Computed properties of Ir5Al6 (Immm)

The starting structure is a calculated one from the Alexandria database (agm005537943).

Method
We optimised the atoms and lattice with plane-wave r2SCAN in our DFT code, keeping the symmetry. For comparison we relaxed it with PBEsol (our DFT code) and the machine-learned potential SevenNet-0.

Computing times, on virtual CPUs of a shared Intel Xeon server
Method | k-points | One run
r2SCAN (our DFT code) | 8×8×8 | 2.4 min on 1 CPU
r2SCAN (VASP) | 8×8×8 | not given
PBEsol (our DFT code) | 8×8×8 | 95 s on 1 CPU
r2SCAN+rVV10 (our DFT code) | 8×8×8 | 2.1 min on 1 CPU
HSE06 (our DFT code) | 8×8×8 | 1.8 min on 12 CPUs
SevenNet-0 | n/a | under 1 s on 1 CPU
One run is the wall time to compute the 11-atom cell from scratch, at fixed geometry with those k-points, plus any analysis of its bands, orbitals and charges, which differs between methods.

The density of states is a broadened average over interpolated bands, and can be 20% or more from the value at the Fermi level itself.

Properties
Formation energy (eV/atom): r2SCAN gives −0.987, PBEsol gives −0.875, SevenNet-0 gives −0.918
Volume per atom (Å³): r2SCAN gives 14.27, PBEsol gives 14.20, SevenNet-0 gives 14.73
Bulk modulus (GPa): PBEsol gives 212, SevenNet-0 gives 165
Density of states within 0.4 eV of E_F (states/eV per atom): r2SCAN gives 0.24, PBEsol gives 0.26
Shear modulus (GPa): PBEsol gives 111, SevenNet-0 gives 32
Debye temperature from elasticity (K): PBEsol gives 417, SevenNet-0 gives 230
Highest phonon at Γ (cm⁻¹): PBEsol gives 397, SevenNet-0 gives 353

It has no band gap in r2SCAN. It has none in HSE06 either.

Stability
At 0 K, PBEsol finds no imaginary vibration at the zone centre.

Structure
data_Ir5Al6
_symmetry_space_group_name_H-M 'Immm'
_symmetry_Int_Tables_number 71
_cell_length_a 4.232
_cell_length_b 5.846
_cell_length_c 12.685
_cell_angle_alpha 90
_cell_angle_beta 90
_cell_angle_gamma 90
loop_
_atom_site_label
_atom_site_fract_x
_atom_site_fract_y
_atom_site_fract_z
Al1 0 0.2312 0.5
Al2 0 0.2596 0.1623
Ir1 0 0 0
Ir2 0 0 0.3294
Ir3 0.5 0 0.1621